Relaxed structures: Zr5Cu2Al

In Zr5Cu2Al, every Al atom was replaced by Zn or In. Each began in the structure of Zr5Cu2Al, and the atoms and the lattice relaxed within its symmetry.

Zr5Cu2Al (I4/mmm), relaxed in PBEsol (Quantum ESPRESSO):
{"group": "I4/mmm", "cell": {"a": 4.282, "c": 16.077}, "sites": [["Al", "2b", 0, 0, 0.5], ["Cu", "4e", 0, 0, 0.2517], ["Zr", "2a", 0, 0, 0], ["Zr", "8g", 0, 0.5, 0.1354]]}

Zr5Cu2Zn (I4/mmm), relaxed in PBEsol (Quantum ESPRESSO):
{"group": "I4/mmm", "cell": {"a": 4.247, "c": 16.098}, "sites": [["Cu", "4e", 0, 0, 0.2519], ["Zn", "2b", 0, 0, 0.5], ["Zr", "2a", 0, 0, 0], ["Zr", "8g", 0, 0.5, 0.135]]}

Zr5Cu2In (I4/mmm), relaxed in PBEsol (Quantum ESPRESSO):
{"group": "I4/mmm", "cell": {"a": 4.316, "c": 16.35}, "sites": [["Cu", "4e", 0, 0, 0.2529], ["In", "2b", 0, 0, 0.5], ["Zr", "2a", 0, 0, 0], ["Zr", "8g", 0, 0.5, 0.1387]]}

Zr5Cu2In (I4/mmm), held on the lattice of Zr5Cu2Al, relaxed in r2SCAN (VASP):
{"group": "I4/mmm", "cell": {"a": 4.33, "c": 16.254}, "sites": [["Cu", "4e", 0, 0, 0.2528], ["In", "2b", 0, 0, 0.5], ["Zr", "2a", 0, 0, 0], ["Zr", "8g", 0, 0.5, 0.1389]]}

Zr5Cu2In (I4/mmm), held on the lattice of Zr5Cu2Al, relaxed in PBEsol (Quantum ESPRESSO):
{"group": "I4/mmm", "cell": {"a": 4.282, "c": 16.077}, "sites": [["Cu", "4e", 0, 0, 0.2522], ["In", "2b", 0, 0, 0.5], ["Zr", "2a", 0, 0, 0], ["Zr", "8g", 0, 0.5, 0.1385]]}
